Relaxed structures: MnFe4Pd2Ni

A uniaxial stress strained MnFe4Pd2Ni along [100]. Positive strain is tensile. The atoms and the rest of the lattice relaxed, so that the only stress is the imposed one.

MnFe4Pd2Ni (P4/mmm), -1.2% uniaxial strain along [100], spin-polarized, relaxed in r2SCAN (VASP):
{"group": "Pmmm", "cell": {"a": 2.637, "b": 2.667, "c": 14.704}, "sites": [["Fe", "2q", 0, 0, 0.1271], ["Fe", "2q", 0, 0, 0.3864], ["Mn", "1f", 0.5, 0.5, 0], ["Ni", "1h", 0.5, 0.5, 0.5], ["Pd", "2t", 0.5, 0.5, 0.2569]]}

MnFe4Pd2Ni (P4/mmm), -1.2% uniaxial strain along [100], spin-polarized, relaxed in PBEsol (VASP):
{"group": "Pmmm", "cell": {"a": 2.593, "b": 2.616, "c": 14.488}, "sites": [["Fe", "2q", 0, 0, 0.1227], ["Fe", "2q", 0, 0, 0.385], ["Mn", "1f", 0.5, 0.5, 0], ["Ni", "1h", 0.5, 0.5, 0.5], ["Pd", "2t", 0.5, 0.5, 0.2528]]}

MnFe4Pd2Ni (P4/mmm), +1.2% uniaxial strain along [100], spin-polarized, relaxed in r2SCAN (VASP):
{"group": "Pmmm", "cell": {"a": 2.671, "b": 2.702, "c": 14.495}, "sites": [["Fe", "2q", 0, 0, 0.1271], ["Fe", "2q", 0, 0, 0.3864], ["Mn", "1f", 0.5, 0.5, 0], ["Ni", "1h", 0.5, 0.5, 0.5], ["Pd", "2t", 0.5, 0.5, 0.2568]]}

MnFe4Pd2Ni (P4/mmm), +1.2% uniaxial strain along [100], spin-polarized, relaxed in PBEsol (VASP):
{"group": "Pmmm", "cell": {"a": 2.628, "b": 2.656, "c": 14.23}, "sites": [["Fe", "2q", 0, 0, 0.1219], ["Fe", "2q", 0, 0, 0.3849], ["Mn", "1f", 0.5, 0.5, 0], ["Ni", "1h", 0.5, 0.5, 0.5], ["Pd", "2t", 0.5, 0.5, 0.252]]}

MnFe4Pd2Ni (P4/mmm), +2.4% uniaxial strain along [100], spin-polarized, relaxed in r2SCAN (VASP):
{"group": "Pmmm", "cell": {"a": 2.671, "b": 2.734, "c": 14.391}, "sites": [["Fe", "2q", 0, 0, 0.1271], ["Fe", "2q", 0, 0, 0.3864], ["Mn", "1f", 0.5, 0.5, 0], ["Ni", "1h", 0.5, 0.5, 0.5], ["Pd", "2t", 0.5, 0.5, 0.2568]]}

MnFe4Pd2Ni (P4/mmm), +2.4% uniaxial strain along [100], spin-polarized, relaxed in PBEsol (VASP):
{"group": "Pmmm", "cell": {"a": 2.631, "b": 2.688, "c": 14.114}, "sites": [["Fe", "2q", 0, 0, 0.1218], ["Fe", "2q", 0, 0, 0.3848], ["Mn", "1f", 0.5, 0.5, 0], ["Ni", "1h", 0.5, 0.5, 0.5], ["Pd", "2t", 0.5, 0.5, 0.2518]]}

MnFe4Pd2Ni (P4/mmm), +2.4% uniaxial strain along [100], other dimensions held, spin-polarized, relaxed in r2SCAN (VASP):
{"group": "Pmmm", "cell": {"a": 2.669, "b": 2.734, "c": 14.597}, "sites": [["Fe", "2q", 0, 0, 0.1277], ["Fe", "2q", 0, 0, 0.3866], ["Mn", "1f", 0.5, 0.5, 0], ["Ni", "1h", 0.5, 0.5, 0.5], ["Pd", "2t", 0.5, 0.5, 0.2574]]}

MnFe4Pd2Ni (P4/mmm), +2.4% uniaxial strain along [100], other dimensions held, spin-polarized, relaxed in PBEsol (VASP):
{"group": "Pmmm", "cell": {"a": 2.625, "b": 2.688, "c": 14.348}, "sites": [["Fe", "2q", 0, 0, 0.1224], ["Fe", "2q", 0, 0, 0.3849], ["Mn", "1f", 0.5, 0.5, 0], ["Ni", "1h", 0.5, 0.5, 0.5], ["Pd", "2t", 0.5, 0.5, 0.2524]]}
